Relaxed structures: W2B3

One point defect at a time was put into W2B3: W vacancy (10-fold site); W vacancy (8-fold site). The perfect cell has 25 atoms. Its lattice was held, and the atoms relaxed.

W2B3 (Imm2), relaxed in r2SCAN+SOC:
{"group": "Imm2", "cell": {"a": 3.033, "b": 3.081, "c": 10.366}, "sites": [["B", "2a", 0, 0, 0.4125], ["B", "2a", 0, 0, 0.5836], ["B", "2b", 0, 0.5, 0.8214], ["W", "2a", 0, 0, 0.9997], ["W", "2b", 0, 0.5, 0.244]]}

A neutral W vacancy (10-fold site) in W2B3 (Imm2), 25-atom cell, relaxed in r2SCAN:
24
Lattice="6.0695 -3.0814 0 3.0347 6.1628 0 -4.5521 -1.5407 5.1844" pbc="T T T"
B 4.563 -1.563 0.85
B 1.513 1.533 0.845
B 7.591 1.548 0.845
B 4.541 4.644 0.85
B 4.552 1.541 0.863
W 3.035 -1.541 2.496
W 3.003 1.544 2.502
W 6.101 1.538 2.502
W 0.005 -1.584 2.561
W -0.005 1.584 2.561
B -1.518 -0.003 3.323
B 1.518 0.003 3.323
B 1.525 -3.12 3.384
B 4.544 0.038 3.384
B 1.517 3.081 3.361
B 0 0 4.245
B 0.039 -3.153 4.298
B -3.07 -0.074 4.309
B 3.07 0.074 4.309
B -0.039 3.153 4.298
W 1.514 -1.583 5.162
W -1.525 -1.527 5.161
W 1.525 1.527 5.161
W -1.514 1.583 5.162

A neutral W vacancy (10-fold site) in W2B3 (Imm2), 25-atom cell, relaxed in PBEsol:
24
Lattice="6.0606 -3.069 0 3.0303 6.1381 0 -4.5455 -1.5345 5.1672" pbc="T T T"
B 1.505 1.518 0.845
B 7.586 1.551 0.845
B 4.562 -1.566 0.851
B 4.545 1.535 0.863
B 4.529 4.635 0.851
W 3.03 -1.535 2.491
W 2.999 1.537 2.494
W 6.092 1.532 2.494
W 0.004 -1.577 2.552
W -0.004 1.577 2.552
B -1.516 -0.003 3.309
B 1.516 0.003 3.309
B 1.515 3.069 3.347
B 1.524 -3.11 3.366
B 4.537 0.041 3.366
B 0 0 4.232
B 0.04 -3.142 4.283
B -3.063 -0.074 4.291
B 3.063 0.074 4.291
B -0.04 3.142 4.283
W 1.514 -1.576 5.148
W -1.52 -1.524 5.147
W 1.52 1.524 5.147
W -1.514 1.576 5.148

A neutral W vacancy (8-fold site) in W2B3 (Imm2), 25-atom cell, relaxed in r2SCAN:
24
Lattice="6.0695 -3.0814 0 3.0347 6.1628 0 -4.5521 -1.5407 5.1844" pbc="T T T"
W 6.069 0 0.023
B 4.533 -1.529 0.84
B 7.605 1.529 0.84
B 4.552 4.622 0.89
B 1.537 1.513 0.95
B 4.533 1.568 0.95
W 6.103 1.529 2.527
W -0.033 1.553 2.527
W -0.001 -1.543 2.559
W 3.036 -1.538 2.559
B 1.513 -3.115 3.315
B 1.522 0.034 3.315
B 4.546 0.025 3.348
B 1.523 3.056 3.348
B -1.517 0 3.372
B 3.032 0.104 4.16
B 3.037 2.978 4.16
B -3.049 0.009 4.297
B 0.014 -0.009 4.297
B 0 3.081 4.289
W -1.532 -1.533 5.174
W -1.503 1.533 5.174
W 1.525 1.538 5.154
W 4.545 1.543 5.154

A neutral W vacancy (8-fold site) in W2B3 (Imm2), 25-atom cell, relaxed in PBEsol:
24
Lattice="6.0606 -3.069 0 3.0303 6.1381 0 -4.5455 -1.5345 5.1672" pbc="T T T"
W 6.061 0 0.024
B 4.527 -1.525 0.839
B 7.594 1.525 0.839
B 4.545 4.604 0.888
B 1.543 1.511 0.961
B 4.517 1.558 0.961
W -0.039 1.546 2.521
W 6.1 1.523 2.521
W 0 -1.538 2.552
W 3.031 -1.531 2.552
B 1.509 -3.113 3.289
B 1.521 0.043 3.289
B 4.535 0.037 3.322
B 1.526 3.032 3.322
B -1.515 0 3.359
B 3.026 0.105 4.15
B 3.034 2.964 4.15
B -3.045 0.009 4.285
B 0.015 -0.009 4.285
B 0 3.069 4.269
W 1.519 1.531 5.143
W 4.542 1.538 5.143
W -1.527 -1.529 5.158
W -1.503 1.529 5.158

A neutral W vacancy (8-fold site) in W2B3 (Imm2), 25-atom cell, relaxed in r2SCAN+SOC:
24
Lattice="6.0666 -3.0812 0 3.0333 6.1623 0 -4.5499 -1.5406 5.1828" pbc="T T T"
W 6.067 0 0.023
B 4.531 -1.529 0.84
B 7.602 1.529 0.84
B 4.55 4.622 0.89
B 1.536 1.513 0.95
B 4.53 1.568 0.95
W 6.1 1.528 2.527
W -0.033 1.553 2.527
W -0.001 -1.543 2.557
W 3.034 -1.538 2.557
B 1.512 -3.116 3.314
B 1.521 0.035 3.314
B 4.545 0.025 3.348
B 1.522 3.056 3.348
B -1.517 0 3.371
B 3.031 0.103 4.158
B 3.036 2.978 4.158
B -3.048 0.009 4.296
B 0.015 -0.009 4.296
B 0 3.081 4.289
W -1.53 -1.532 5.173
W -1.503 1.532 5.173
W 1.524 1.537 5.152
W 4.542 1.544 5.152
